Relaxed structures: B2O3

One point defect at a time was put into B2O3: O vacancy (site 1 of 2); O vacancy (site 2 of 2); B interstitial. The perfect cell has 45 atoms. Its lattice was held, and the atoms relaxed.

B2O3 (P3121), relaxed in PBEsol (VASP):
{"group": "P3_121", "cell": {"a": 4.351, "c": 8.34}, "sites": [["B", "6c", 0.1638, 0.766, 0.4413], ["O", "3a", 0, 0.1576, "2/3"], ["O", "6c", 0.1489, 0.5977, 0.8733]]}

A neutral O vacancy (site 1 of 2) in B2O3 (P3121), 45-atom cell, relaxed in PBEsol (VASP):
44
Lattice="6.5264 3.768 0 6.5264 -3.768 0 0 0 -8.3398" pbc="T T T"
O 9.06 0.598 -8.321
O 4.676 0.702 -8.196
B 1.393 0.65 -7.517
B 10.111 0.677 -7.437
O 2.085 -0.526 -7.33
O 6.458 -0.439 -7.253
B 5.757 0.751 -7.349
O 10.83 -0.474 -7.219
O 8.206 -2.018 -6.751
O 3.848 -1.984 -6.676
B 7.595 -0.804 -6.576
B 3.156 -0.813 -6.519
O 6.034 1.835 -6.531
B 5.367 3.047 -6.38
O 3.65 0.027 -5.566
O 8.181 0.016 -5.649
O 12.384 0.23 -5.496
B 7.47 0.733 -4.713
B 5.29 -2.69 -4.553
B 3.125 0.853 -4.614
O 3.803 2.044 -4.43
O 8.039 1.958 -4.409
O 6.379 0.157 -4.114
B 5.615 -0.988 -3.908
O 2.048 0.486 -3.835
O 10.779 0.56 -3.783
B 1.328 -0.69 -3.647
B 10.087 -0.629 -3.637
O 4.684 -0.755 -2.91
O 9.039 -0.606 -2.751
O 6.833 3.158 -2.733
B 4.165 -1.587 -1.96
B 8.534 -1.515 -1.861
B 6.351 2.283 -1.804
O 2.798 -1.548 -1.747
O 7.164 -1.544 -1.731
O 4.981 2.25 -1.668
O 4.973 -2.273 -1.075
O 2.809 1.504 -1.023
O 7.163 1.514 -1.004
B 6.341 -2.294 -0.929
B 8.541 1.49 -0.885
B 4.176 1.526 -0.82
O 6.83 -3.182 -0.007

A neutral O vacancy (site 2 of 2) in B2O3 (P3121), 45-atom cell, relaxed in PBEsol (VASP):
{"group": "C2", "cell": {"a": 7.536, "b": 13.053, "c": 8.34, "beta": 90.0}, "sites": [["B", "4c", 0.0846, 0.765, 0.0788], ["B", "4c", 0.0904, 0.5611, 0.765], ["B", "4c", 0.0907, 0.8935, 0.7719], ["B", "4c", 0.1058, 0.0898, 0.1099], ["B", "4c", 0.1077, 0.4266, 0.1165], ["B", "4c", 0.1132, 0.2277, 0.8004], ["B", "4c", 0.1975, 0.6806, 0.5515], ["B", "4c", 0.1992, 0.0118, 0.5559], ["B", "4c", 0.2099, 0.3466, 0.575], ["O", "2a", 0, 0.0408, 0], ["O", "2a", 0, 0.389, 0], ["O", "4c", 0.0446, 0.1737, 0.1919], ["O", "4c", 0.0597, 0.8376, 0.1982], ["O", "4c", 0.066, 0.5075, 0.2148], ["O", "4c", 0.0805, 0.972, 0.6635], ["O", "4c", 0.0825, 0.6441, 0.6644], ["O", "4c", 0.1064, 0.3084, 0.6943], ["O", "4c", 0.2011, 0.7853, 0.5325], ["O", "4c", 0.203, 0.1171, 0.5442], ["O", "4c", 0.205, 0.4516, 0.5492], ["O", "4c", 0.2337, 0.5428, 0.8615], ["O", "4c", 0.2371, 0.8738, 0.8633], ["O", "4c", 0.2427, 0.7089, 0.0983]]}

A neutral B interstitial in B2O3 (P3121), 45-atom cell, spin-polarized, relaxed in PBEsol (VASP):
46
Lattice="6.5264 3.768 0 6.5264 -3.768 0 0 0 -8.3398" pbc="T T T"
O 6.811 -3.105 -8.281
O 4.732 0.648 -8.244
B 10.23 0.565 -7.93
O 10.858 -0.596 -7.552
O 3.985 -1.961 -7.467
O 2.149 -0.452 -7.514
B 1.413 0.698 -7.491
B 5.767 0.708 -7.358
O 6.497 -0.447 -7.2
B 2.984 -1.279 -6.828
O 8.195 -2.03 -6.607
O 6.006 1.818 -6.56
B 5.28 3.006 -6.557
B 7.553 -0.821 -6.423
O 12.081 0.176 -5.629
O 8.126 0.085 -5.521
B 3.114 -1.325 -5.204
O 3.729 -0.074 -4.989
B 5.014 -2.641 -4.76
B 7.588 0.907 -4.592
O 5.915 -1.569 -4.526
B 3.183 0.953 -4.307
O 3.832 2.149 -4.313
O 8.342 2.158 -4.35
O 6.527 0.639 -3.79
B 5.748 -0.528 -3.664
O 10.786 0.643 -3.651
O 2.02 0.7 -3.595
B 1.408 -0.512 -3.484
B 10.111 -0.537 -3.505
O 6.806 3.171 -2.767
O 4.789 -0.529 -2.675
O 9.024 -0.525 -2.669
B 4.228 -1.598 -2.014
B 6.321 2.229 -1.893
O 2.838 -1.564 -1.841
B 8.54 -1.455 -1.78
O 7.17 -1.498 -1.683
O 4.967 2.217 -1.715
O 5.021 -2.45 -1.272
B 8.54 1.391 -1.085
O 7.169 1.478 -1.127
O 2.816 1.53 -0.975
B 6.356 -2.318 -0.95
B 4.19 1.529 -0.795
O 9.017 0.416 -0.242
